Relaxed structures: Ti6Co5Ni

In Ti6Co5Ni, every Ni atom was replaced by Fe, Pd or Ir. Each began in the structure of Ti6Co5Ni, and the atoms and the lattice relaxed within its symmetry.

Ti6Co5Ni (Immm), spin-polarized, relaxed in PBEsol:
{"group": "Immm", "cell": {"a": 4.181, "b": 5.837, "c": 12.544}, "sites": [["Co", "2b", 0, 0.5, 0.5], ["Co", "4i", 0, 0, 0.1656], ["Co", "4j", 0, 0.5, 0.1689], ["Ni", "2c", 0, 0, 0.5], ["Ti", "4g", 0, 0.2499, 0], ["Ti", "8l", 0, 0.2498, 0.3329]]}

Ti6Co5Fe (Immm), spin-polarized, relaxed in PBEsol:
{"group": "Immm", "cell": {"a": 4.157, "b": 5.873, "c": 12.466}, "sites": [["Co", "2b", 0, 0.5, 0.5], ["Co", "4i", 0, 0, 0.1671], ["Co", "4j", 0, 0.5, 0.1669], ["Fe", "2c", 0, 0, 0.5], ["Ti", "4g", 0, 0.2519, 0], ["Ti", "8l", 0, 0.249, 0.3343]]}

Ti6Co5Pd (Immm), spin-polarized, relaxed in PBEsol:
{"group": "Immm", "cell": {"a": 4.227, "b": 5.91, "c": 12.647}, "sites": [["Co", "2b", 0, 0.5, 0.5], ["Co", "4i", 0, 0, 0.1646], ["Co", "4j", 0, 0.5, 0.1675], ["Pd", "2c", 0, 0, 0.5], ["Ti", "4g", 0, 0.2396, 0], ["Ti", "8l", 0, 0.2546, 0.3285]]}
